Relaxed structures: GaAl5N3P3

In GaAl5N3P3, one Ga atom in 4 was replaced by Si, In or Hg. All runs used one cell of 48 atoms, in which the atoms and the lattice relaxed.

GaAl5N3P3 (P3m1), relaxed in r2SCAN (our DFT code):
{"group": "P3m1", "cell": {"a": 3.477, "c": 17.148}, "sites": [["Al", "1a", 0, 0, 0.1604], ["Al", "1a", 0, 0, 0.4934], ["Al", "1c", "2/3", "1/3", 0.0222], ["Al", "1c", "2/3", "1/3", 0.3572], ["Al", "1c", "2/3", "1/3", 0.6317], ["Ga", "1a", 0, 0, 0.8263], ["N", "1a", 0, 0, 0.0497], ["N", "1a", 0, 0, 0.3846], ["N", "1c", "2/3", "1/3", 0.5212], ["P", "1a", 0, 0, 0.6905], ["P", "1c", "2/3", "1/3", 0.2191], ["P", "1c", "2/3", "1/3", 0.8837]]}

GaAl5N3P3 (P3m1), relaxed in r2SCAN+rVV10 (our DFT code):
{"group": "P3m1", "cell": {"a": 3.471, "c": 17.126}, "sites": [["Al", "1a", 0, 0, 0.1603], ["Al", "1a", 0, 0, 0.4934], ["Al", "1c", "2/3", "1/3", 0.0222], ["Al", "1c", "2/3", "1/3", 0.3572], ["Al", "1c", "2/3", "1/3", 0.6317], ["Ga", "1a", 0, 0, 0.8262], ["N", "1a", 0, 0, 0.0495], ["N", "1a", 0, 0, 0.3845], ["N", "1c", "2/3", "1/3", 0.5211], ["P", "1a", 0, 0, 0.6906], ["P", "1c", "2/3", "1/3", 0.2192], ["P", "1c", "2/3", "1/3", 0.8838]]}

GaAl5N3P3 (P3m1), relaxed in OFR2 (VASP):
{"group": "P3m1", "cell": {"a": 3.473, "c": 17.146}, "sites": [["Al", "1a", 0, 0, 0.5064], ["Al", "1a", 0, 0, 0.8397], ["Al", "1c", "2/3", "1/3", 0.3676], ["Al", "1c", "2/3", "1/3", 0.6432], ["Al", "1c", "2/3", "1/3", 0.978], ["Ga", "1a", 0, 0, 0.1736], ["N", "1a", 0, 0, 0.6159], ["N", "1a", 0, 0, 0.9509], ["N", "1c", "2/3", "1/3", 0.4787], ["P", "1a", 0, 0, 0.3089], ["P", "1c", "2/3", "1/3", 0.1162], ["P", "1c", "2/3", "1/3", 0.7809]]}

GaAl5N3P3 (P3m1), relaxed in HSE06 (our DFT code):
{"group": "P3m1", "cell": {"a": 3.479, "c": 17.1}, "sites": [["Al", "1a", 0, 0, 0.1605], ["Al", "1a", 0, 0, 0.4935], ["Al", "1c", "2/3", "1/3", 0.022], ["Al", "1c", "2/3", "1/3", 0.3577], ["Al", "1c", "2/3", "1/3", 0.6315], ["Ga", "1a", 0, 0, 0.8268], ["N", "1a", 0, 0, 0.0498], ["N", "1a", 0, 0, 0.3846], ["N", "1c", "2/3", "1/3", 0.5207], ["P", "1a", 0, 0, 0.6898], ["P", "1c", "2/3", "1/3", 0.2194], ["P", "1c", "2/3", "1/3", 0.8838]]}

GaAl5N3P3 (P3m1), relaxed in LDA (CP2K):
{"group": "P3m1", "cell": {"a": 3.447, "c": 17.007}, "sites": [["Al", "1a", 0, 0, 0.1604], ["Al", "1a", 0, 0, 0.4936], ["Al", "1b", "1/3", "2/3", 0.0226], ["Al", "1b", "1/3", "2/3", 0.3575], ["Al", "1b", "1/3", "2/3", 0.6315], ["Ga", "1a", 0, 0, 0.826], ["N", "1a", 0, 0, 0.0496], ["N", "1a", 0, 0, 0.3845], ["N", "1b", "1/3", "2/3", 0.5208], ["P", "1a", 0, 0, 0.6902], ["P", "1b", "1/3", "2/3", 0.2193], ["P", "1b", "1/3", "2/3", 0.884]]}

Si substituting for Ga in GaAl5N3P3 (P3m1), 1 in 4, relaxed in r2SCAN (our DFT code):
{"group": "P3m1", "cell": {"a": 6.935, "c": 17.177}, "sites": [["Al", "1a", 0, 0, 0.5063], ["Al", "1a", 0, 0, 0.8399], ["Al", "1b", "1/3", "2/3", 0.3703], ["Al", "1b", "1/3", "2/3", 0.6421], ["Al", "1b", "1/3", "2/3", 0.9757], ["Al", "3d", 0.0004, 0.5002, 0.8398], ["Al", "3d", 0.3266, 0.1633, 0.3685], ["Al", "3d", 0.3333, 0.1667, 0.6428], ["Al", "3d", 0.3346, 0.1673, 0.9759], ["Al", "3d", 0.5006, 0.0013, 0.5068], ["Ga", "3d", 0.006, 0.503, 0.1768], ["N", "1a", 0, 0, 0.6153], ["N", "1a", 0, 0, 0.9509], ["N", "1b", "1/3", "2/3", 0.4799], ["N", "3d", 0.3329, 0.1664, 0.4784], ["N", "3d", 0.5003, 0.0006, 0.9508], ["N", "3d", 0.5003, 0.0006, 0.6156], ["P", "1a", 0, 0, 0.3014], ["P", "1b", "1/3", "2/3", 0.1148], ["P", "1b", "1/3", "2/3", 0.7808], ["P", "3d", 0.3326, 0.1663, 0.117], ["P", "3d", 0.3333, 0.1666, 0.7812], ["P", "3d", 0.5001, 0.0001, 0.3113], ["Si", "1a", 0, 0, 0.1677]]}

Si substituting for Ga in GaAl5N3P3 (P3m1), 1 in 4, relaxed in PBEsol (our DFT code):
{"group": "P3m1", "cell": {"a": 6.924, "c": 17.179}, "sites": [["Al", "1a", 0, 0, 0.5067], ["Al", "1a", 0, 0, 0.8403], ["Al", "1b", "1/3", "2/3", 0.3711], ["Al", "1b", "1/3", "2/3", 0.6414], ["Al", "1b", "1/3", "2/3", 0.9751], ["Al", "3d", 0.0005, 0.5003, 0.84], ["Al", "3d", 0.3251, 0.1625, 0.3688], ["Al", "3d", 0.3335, 0.1668, 0.6425], ["Al", "3d", 0.3345, 0.1673, 0.9754], ["Al", "3d", 0.5006, 0.0012, 0.5065], ["Ga", "3d", 0.0069, 0.5034, 0.1772], ["N", "1a", 0, 0, 0.616], ["N", "1a", 0, 0, 0.9516], ["N", "1b", "1/3", "2/3", 0.481], ["N", "3d", 0.3318, 0.1659, 0.479], ["N", "3d", 0.5003, 0.0006, 0.9513], ["N", "3d", 0.5005, 0.0009, 0.6158], ["P", "1a", 0, 0, 0.2995], ["P", "1b", "1/3", "2/3", 0.1141], ["P", "1b", "1/3", "2/3", 0.7802], ["P", "3d", 0.3333, 0.1666, 0.7808], ["P", "3d", 0.3342, 0.1671, 0.1167], ["P", "3d", 0.5001, 0.0002, 0.3114], ["Si", "1a", 0, 0, 0.1667]]}

Si substituting for Ga in GaAl5N3P3 (P3m1), 1 in 4, relaxed in OFR2 (VASP):
{"group": "P3m1", "cell": {"a": 6.929, "c": 17.175}, "sites": [["Al", "1a", 0, 0, 0.5064], ["Al", "1a", 0, 0, 0.8401], ["Al", "1b", "1/3", "2/3", 0.3703], ["Al", "1b", "1/3", "2/3", 0.6424], ["Al", "1b", "1/3", "2/3", 0.9756], ["Al", "3d", 0.0004, 0.5002, 0.8399], ["Al", "3d", 0.3272, 0.1636, 0.3678], ["Al", "3d", 0.3334, 0.1667, 0.6434], ["Al", "3d", 0.3345, 0.1673, 0.9759], ["Al", "3d", 0.5006, 0.0012, 0.5067], ["Ga", "3d", 0.0064, 0.5032, 0.1764], ["N", "1a", 0, 0, 0.6161], ["N", "1a", 0, 0, 0.9516], ["N", "1b", "1/3", "2/3", 0.4804], ["N", "3d", 0.3323, 0.1661, 0.4782], ["N", "3d", 0.5003, 0.0007, 0.9514], ["N", "3d", 0.5004, 0.0009, 0.6162], ["P", "1a", 0, 0, 0.3007], ["P", "1b", "1/3", "2/3", 0.1143], ["P", "1b", "1/3", "2/3", 0.7808], ["P", "3d", 0.0005, 0.5002, 0.3106], ["P", "3d", 0.3332, 0.1666, 0.1169], ["P", "3d", 0.3333, 0.1666, 0.7813], ["Si", "1a", 0, 0, 0.1675]]}

Si substituting for Ga in GaAl5N3P3 (P3m1), 1 in 4, relaxed in HSE06 (VASP):
{"group": "P3m1", "cell": {"a": 6.918, "c": 17.158}, "sites": [["Al", "1a", 0, 0, 0.5061], ["Al", "1a", 0, 0, 0.8399], ["Al", "1b", "1/3", "2/3", 0.3706], ["Al", "1b", "1/3", "2/3", 0.6419], ["Al", "1b", "1/3", "2/3", 0.9757], ["Al", "3d", 0.0005, 0.5002, 0.8395], ["Al", "3d", 0.3244, 0.1622, 0.3691], ["Al", "3d", 0.3332, 0.1666, 0.6425], ["Al", "3d", 0.335, 0.1675, 0.9758], ["Al", "3d", 0.5009, 0.0018, 0.5069], ["Ga", "3d", 0.0062, 0.5031, 0.1772], ["N", "1a", 0, 0, 0.6153], ["N", "1a", 0, 0, 0.9509], ["N", "1b", "1/3", "2/3", 0.4802], ["N", "3d", 0.3339, 0.167, 0.4789], ["N", "3d", 0.5001, 0.0002, 0.9505], ["N", "3d", 0.5002, 0.0004, 0.6158], ["P", "1a", 0, 0, 0.3005], ["P", "1b", "1/3", "2/3", 0.1146], ["P", "1b", "1/3", "2/3", 0.7804], ["P", "3d", 0.3331, 0.1666, 0.7809], ["P", "3d", 0.3333, 0.1666, 0.1166], ["P", "3d", 0.5005, 0.001, 0.3119], ["Si", "1a", 0, 0, 0.1665]]}

Si substituting for Ga in GaAl5N3P3 (P3m1), 1 in 4, relaxed in LDA (CP2K):
{"group": "P3m1", "cell": {"a": 6.87, "c": 17.043}, "sites": [["Al", "1a", 0, 0, 0.5064], ["Al", "1a", 0, 0, 0.84], ["Al", "1b", "1/3", "2/3", 0.3708], ["Al", "1b", "1/3", "2/3", 0.6417], ["Al", "1b", "1/3", "2/3", 0.9752], ["Al", "3d", 0.0005, 0.5003, 0.8397], ["Al", "3d", 0.3248, 0.1624, 0.3687], ["Al", "3d", 0.3334, 0.1667, 0.6427], ["Al", "3d", 0.3349, 0.1674, 0.9757], ["Al", "3d", 0.5007, 0.0014, 0.5066], ["Ga", "3d", 0.0068, 0.5034, 0.1774], ["N", "1a", 0, 0, 0.6156], ["N", "1a", 0, 0, 0.9512], ["N", "1b", "1/3", "2/3", 0.4806], ["N", "3d", 0.3324, 0.1662, 0.4787], ["N", "3d", 0.5002, 0.0005, 0.9508], ["N", "3d", 0.5004, 0.0008, 0.6157], ["P", "1a", 0, 0, 0.3], ["P", "1b", "1/3", "2/3", 0.1142], ["P", "1b", "1/3", "2/3", 0.7805], ["P", "3d", 0.3332, 0.1666, 0.7811], ["P", "3d", 0.3341, 0.167, 0.1167], ["P", "3d", 0.5002, 0.0004, 0.3119], ["Si", "1a", 0, 0, 0.1666]]}

In substituting for Ga in GaAl5N3P3 (P3m1), 1 in 4, relaxed in r2SCAN (our DFT code):
{"group": "P3m1", "cell": {"a": 6.975, "c": 17.235}, "sites": [["Al", "1a", 0, 0, 0.5055], ["Al", "1a", 0, 0, 0.8382], ["Al", "1b", "1/3", "2/3", 0.368], ["Al", "1b", "1/3", "2/3", 0.6439], ["Al", "1b", "1/3", "2/3", 0.9767], ["Al", "3d", 0.0002, 0.5001, 0.8385], ["Al", "3d", 0.3327, 0.1664, 0.6425], ["Al", "3d", 0.3331, 0.1666, 0.9753], ["Al", "3d", 0.3453, 0.1727, 0.3711], ["Al", "3d", 0.5003, 0.0006, 0.5084], ["Ga", "3d", 0.5012, 0.0024, 0.1712], ["In", "1a", 0, 0, 0.1846], ["N", "1a", 0, 0, 0.6143], ["N", "1a", 0, 0, 0.9483], ["N", "1b", "1/3", "2/3", 0.4784], ["N", "3d", 0.0007, 0.5003, 0.9486], ["N", "3d", 0.0016, 0.5008, 0.6164], ["N", "3d", 0.3397, 0.1698, 0.4809], ["P", "1a", 0, 0, 0.3257], ["P", "1b", "1/3", "2/3", 0.1159], ["P", "1b", "1/3", "2/3", 0.7806], ["P", "3d", 0.0006, 0.5003, 0.308], ["P", "3d", 0.3334, 0.1667, 0.7801], ["P", "3d", 0.3397, 0.1698, 0.1122]]}

In substituting for Ga in GaAl5N3P3 (P3m1), 1 in 4, relaxed in PBEsol (our DFT code):
{"group": "P3m1", "cell": {"a": 6.956, "c": 17.253}, "sites": [["Al", "1a", 0, 0, 0.5053], ["Al", "1a", 0, 0, 0.8382], ["Al", "1b", "1/3", "2/3", 0.3687], ["Al", "1b", "1/3", "2/3", 0.6437], ["Al", "1b", "1/3", "2/3", 0.9757], ["Al", "3d", 0, 0.5, 0.8386], ["Al", "3d", 0.3326, 0.1663, 0.642], ["Al", "3d", 0.333, 0.1665, 0.9742], ["Al", "3d", 0.3472, 0.1736, 0.3718], ["Al", "3d", 0.5001, 0.0003, 0.5085], ["Ga", "3d", 0.5012, 0.0024, 0.1715], ["In", "1a", 0, 0, 0.1859], ["N", "1a", 0, 0, 0.6145], ["N", "1a", 0, 0, 0.9486], ["N", "1b", "1/3", "2/3", 0.4791], ["N", "3d", 0.0005, 0.5003, 0.949], ["N", "3d", 0.0018, 0.5009, 0.6168], ["N", "3d", 0.3396, 0.1698, 0.4818], ["P", "1a", 0, 0, 0.3266], ["P", "1b", "1/3", "2/3", 0.1152], ["P", "1b", "1/3", "2/3", 0.7804], ["P", "3d", 0.0011, 0.5005, 0.3074], ["P", "3d", 0.3335, 0.1667, 0.7796], ["P", "3d", 0.3385, 0.1692, 0.1116]]}

In substituting for Ga in GaAl5N3P3 (P3m1), 1 in 4, relaxed in OFR2 (VASP):
{"group": "P3m1", "cell": {"a": 6.964, "c": 17.233}, "sites": [["Al", "1a", 0, 0, 0.5053], ["Al", "1a", 0, 0, 0.8383], ["Al", "1b", "1/3", "2/3", 0.367], ["Al", "1b", "1/3", "2/3", 0.6445], ["Al", "1b", "1/3", "2/3", 0.9772], ["Al", "3d", 0.0002, 0.5001, 0.8388], ["Al", "3d", 0.3326, 0.1663, 0.6429], ["Al", "3d", 0.3329, 0.1665, 0.9753], ["Al", "3d", 0.3464, 0.1732, 0.3706], ["Al", "3d", 0.5001, 0.0003, 0.5081], ["Ga", "3d", 0.5015, 0.0031, 0.1707], ["In", "1a", 0, 0, 0.185], ["N", "1a", 0, 0, 0.6148], ["N", "1a", 0, 0, 0.9489], ["N", "1b", "1/3", "2/3", 0.478], ["N", "3d", 0.0007, 0.5004, 0.9493], ["N", "3d", 0.0019, 0.5009, 0.6168], ["N", "3d", 0.3395, 0.1698, 0.481], ["P", "1a", 0, 0, 0.3259], ["P", "1b", "1/3", "2/3", 0.1161], ["P", "1b", "1/3", "2/3", 0.7808], ["P", "3d", 0.0005, 0.5003, 0.3071], ["P", "3d", 0.3336, 0.1668, 0.7802], ["P", "3d", 0.3387, 0.1693, 0.112]]}

In substituting for Ga in GaAl5N3P3 (P3m1), 1 in 4, relaxed in LDA (CP2K):
{"group": "P3m1", "cell": {"a": 6.908, "c": 17.108}, "sites": [["Al", "1a", 0, 0, 0.5053], ["Al", "1a", 0, 0, 0.838], ["Al", "1b", "1/3", "2/3", 0.3683], ["Al", "1b", "1/3", "2/3", 0.6439], ["Al", "1b", "1/3", "2/3", 0.9761], ["Al", "3d", 0.0001, 0.5001, 0.8384], ["Al", "3d", 0.3327, 0.1663, 0.6423], ["Al", "3d", 0.333, 0.1665, 0.9745], ["Al", "3d", 0.3465, 0.1733, 0.3715], ["Al", "3d", 0.5002, 0.0004, 0.5084], ["Ga", "3d", 0.5013, 0.0027, 0.1716], ["In", "1a", 0, 0, 0.1856], ["N", "1a", 0, 0, 0.6144], ["N", "1a", 0, 0, 0.9482], ["N", "1b", "1/3", "2/3", 0.4787], ["N", "3d", 0.0006, 0.5003, 0.9486], ["N", "3d", 0.0018, 0.5009, 0.6166], ["N", "3d", 0.3397, 0.1698, 0.4814], ["P", "1a", 0, 0, 0.3266], ["P", "1b", "1/3", "2/3", 0.1156], ["P", "1b", "1/3", "2/3", 0.7806], ["P", "3d", 0.0009, 0.5004, 0.308], ["P", "3d", 0.3335, 0.1668, 0.78], ["P", "3d", 0.3388, 0.1694, 0.1117]]}

Hg substituting for Ga in GaAl5N3P3 (P3m1), 1 in 4, relaxed in r2SCAN (our DFT code):
{"group": "P3m1", "cell": {"a": 6.931, "c": 17.326}, "sites": [["Al", "1a", 0, 0, 0.5043], ["Al", "1a", 0, 0, 0.8382], ["Al", "1b", "1/3", "2/3", 0.3678], ["Al", "1b", "1/3", "2/3", 0.644], ["Al", "1b", "1/3", "2/3", 0.976], ["Al", "3d", 0.3323, 0.1661, 0.6419], ["Al", "3d", 0.3338, 0.1669, 0.9752], ["Al", "3d", 0.3468, 0.1734, 0.372], ["Al", "3d", 0.5, 0.0001, 0.8382], ["Al", "3d", 0.5005, 0.001, 0.5087], ["Ga", "3d", 0.5016, 0.0033, 0.1718], ["Hg", "1a", 0, 0, 0.1933], ["N", "1a", 0, 0, 0.6133], ["N", "1a", 0, 0, 0.9476], ["N", "1b", "1/3", "2/3", 0.4778], ["N", "3d", 0.0009, 0.5005, 0.9477], ["N", "3d", 0.0023, 0.5012, 0.6163], ["N", "3d", 0.3421, 0.171, 0.4815], ["P", "1a", 0, 0, 0.3293], ["P", "1b", "1/3", "2/3", 0.1149], ["P", "1b", "1/3", "2/3", 0.7799], ["P", "3d", 0.3332, 0.1666, 0.779], ["P", "3d", 0.334, 0.167, 0.1114], ["P", "3d", 0.5, 0, 0.3076]]}

Hg substituting for Ga in GaAl5N3P3 (P3m1), 1 in 4, relaxed in PBEsol (our DFT code):
{"group": "P3m1", "cell": {"a": 6.913, "c": 17.341}, "sites": [["Al", "1a", 0, 0, 0.5037], ["Al", "1a", 0, 0, 0.8384], ["Al", "1b", "1/3", "2/3", 0.368], ["Al", "1b", "1/3", "2/3", 0.6437], ["Al", "1b", "1/3", "2/3", 0.9757], ["Al", "3d", 0.3321, 0.1661, 0.641], ["Al", "3d", 0.3336, 0.1668, 0.9749], ["Al", "3d", 0.3493, 0.1747, 0.3725], ["Al", "3d", 0.5002, 0.0004, 0.5086], ["Al", "3d", 0.5003, 0.0005, 0.8386], ["Ga", "3d", 0.5023, 0.0046, 0.1714], ["Hg", "1a", 0, 0, 0.1952], ["N", "1a", 0, 0, 0.6131], ["N", "1a", 0, 0, 0.948], ["N", "1b", "1/3", "2/3", 0.4782], ["N", "3d", 0.0006, 0.5003, 0.9483], ["N", "3d", 0.0027, 0.5013, 0.6165], ["N", "3d", 0.3421, 0.1711, 0.4823], ["P", "1a", 0, 0, 0.3305], ["P", "1b", "1/3", "2/3", 0.1145], ["P", "1b", "1/3", "2/3", 0.7797], ["P", "3d", 0.0005, 0.5002, 0.3067], ["P", "3d", 0.3296, 0.1648, 0.1113], ["P", "3d", 0.3332, 0.1666, 0.7782]]}

Hg substituting for Ga in GaAl5N3P3 (P3m1), 1 in 4, relaxed in r2SCAN+rVV10 (our DFT code):
{"group": "P3m1", "cell": {"a": 6.914, "c": 17.315}, "sites": [["Al", "1a", 0, 0, 0.5042], ["Al", "1a", 0, 0, 0.8383], ["Al", "1b", "1/3", "2/3", 0.3677], ["Al", "1b", "1/3", "2/3", 0.6439], ["Al", "1b", "1/3", "2/3", 0.9761], ["Al", "3d", 0.3322, 0.1661, 0.6416], ["Al", "3d", 0.3337, 0.1669, 0.9752], ["Al", "3d", 0.3474, 0.1737, 0.3721], ["Al", "3d", 0.5001, 0.0002, 0.8384], ["Al", "3d", 0.5004, 0.0008, 0.5087], ["Ga", "3d", 0.5018, 0.0036, 0.1719], ["Hg", "1a", 0, 0, 0.1939], ["N", "1a", 0, 0, 0.6132], ["N", "1a", 0, 0, 0.9476], ["N", "1b", "1/3", "2/3", 0.4778], ["N", "3d", 0.0009, 0.5004, 0.9479], ["N", "3d", 0.0024, 0.5012, 0.6163], ["N", "3d", 0.3421, 0.1711, 0.4816], ["P", "1a", 0, 0, 0.3296], ["P", "1b", "1/3", "2/3", 0.1148], ["P", "1b", "1/3", "2/3", 0.7797], ["P", "3d", 0, 0.5, 0.3072], ["P", "3d", 0.3331, 0.1666, 0.1113], ["P", "3d", 0.3332, 0.1666, 0.7787]]}

Hg substituting for Ga in GaAl5N3P3 (P3m1), 1 in 4, relaxed in OFR2 (VASP):
{"group": "P3m1", "cell": {"a": 6.92, "c": 17.336}, "sites": [["Al", "1a", 0, 0, 0.5042], ["Al", "1a", 0, 0, 0.838], ["Al", "1b", "1/3", "2/3", 0.3673], ["Al", "1b", "1/3", "2/3", 0.6442], ["Al", "1b", "1/3", "2/3", 0.9761], ["Al", "3d", 0.3322, 0.1661, 0.6419], ["Al", "3d", 0.3339, 0.1669, 0.9751], ["Al", "3d", 0.3483, 0.1742, 0.372], ["Al", "3d", 0.5001, 0.0001, 0.8381], ["Al", "3d", 0.5003, 0.0006, 0.5086], ["Ga", "3d", 0.502, 0.0041, 0.1714], ["Hg", "1a", 0, 0, 0.1945], ["N", "1a", 0, 0, 0.6137], ["N", "1a", 0, 0, 0.9478], ["N", "1b", "1/3", "2/3", 0.4778], ["N", "3d", 0.0009, 0.5004, 0.9481], ["N", "3d", 0.0025, 0.5013, 0.6167], ["N", "3d", 0.342, 0.171, 0.4819], ["P", "1a", 0, 0, 0.3304], ["P", "1b", "1/3", "2/3", 0.1148], ["P", "1b", "1/3", "2/3", 0.7797], ["P", "3d", 0, 0.5, 0.3068], ["P", "3d", 0.3325, 0.1663, 0.1111], ["P", "3d", 0.3332, 0.1666, 0.7787]]}

Hg substituting for Ga in GaAl5N3P3 (P3m1), 1 in 4, relaxed in HSE06 (VASP):
{"group": "P3m1", "cell": {"a": 6.922, "c": 17.301}, "sites": [["Al", "1a", 0, 0, 0.5048], ["Al", "1a", 0, 0, 0.8378], ["Al", "1b", "1/3", "2/3", 0.3682], ["Al", "1b", "1/3", "2/3", 0.6443], ["Al", "1b", "1/3", "2/3", 0.9753], ["Al", "3d", 0.3323, 0.1662, 0.6423], ["Al", "3d", 0.3338, 0.1669, 0.9746], ["Al", "3d", 0.3465, 0.1733, 0.3722], ["Al", "3d", 0.5, 0.0001, 0.8378], ["Al", "3d", 0.5005, 0.001, 0.5091], ["Ga", "3d", 0.5016, 0.0033, 0.1716], ["Hg", "1a", 0, 0, 0.1929], ["N", "1a", 0, 0, 0.6136], ["N", "1a", 0, 0, 0.9473], ["N", "1b", "1/3", "2/3", 0.4782], ["N", "3d", 0.0008, 0.5004, 0.9475], ["N", "3d", 0.0022, 0.5011, 0.6166], ["N", "3d", 0.3418, 0.1709, 0.4817], ["P", "1a", 0, 0, 0.3293], ["P", "1b", "1/3", "2/3", 0.1143], ["P", "1b", "1/3", "2/3", 0.78], ["P", "3d", 0.0001, 0.5, 0.3079], ["P", "3d", 0.3332, 0.1666, 0.7792], ["P", "3d", 0.3338, 0.1669, 0.1108]]}

Hg substituting for Ga in GaAl5N3P3 (P3m1), 1 in 4, relaxed in LDA (CP2K):
{"group": "P3m1", "cell": {"a": 6.863, "c": 17.2}, "sites": [["Al", "1a", 0, 0, 0.5039], ["Al", "1a", 0, 0, 0.8382], ["Al", "1b", "1/3", "2/3", 0.3679], ["Al", "1b", "1/3", "2/3", 0.6438], ["Al", "1b", "1/3", "2/3", 0.9757], ["Al", "3d", 0.3322, 0.1661, 0.6413], ["Al", "3d", 0.3337, 0.1669, 0.975], ["Al", "3d", 0.3479, 0.174, 0.3723], ["Al", "3d", 0.5002, 0.0003, 0.8383], ["Al", "3d", 0.5003, 0.0006, 0.5086], ["Ga", "3d", 0.5019, 0.0038, 0.1721], ["Hg", "1a", 0, 0, 0.1939], ["N", "1a", 0, 0, 0.6132], ["N", "1a", 0, 0, 0.9477], ["N", "1b", "1/3", "2/3", 0.4781], ["N", "3d", 0.0007, 0.5004, 0.9479], ["N", "3d", 0.0025, 0.5012, 0.6163], ["N", "3d", 0.3419, 0.1709, 0.4819], ["P", "1a", 0, 0, 0.3298], ["P", "1b", "1/3", "2/3", 0.1146], ["P", "1b", "1/3", "2/3", 0.7798], ["P", "3d", 0.0003, 0.5001, 0.3075], ["P", "3d", 0.332, 0.166, 0.1113], ["P", "3d", 0.3332, 0.1666, 0.7787]]}
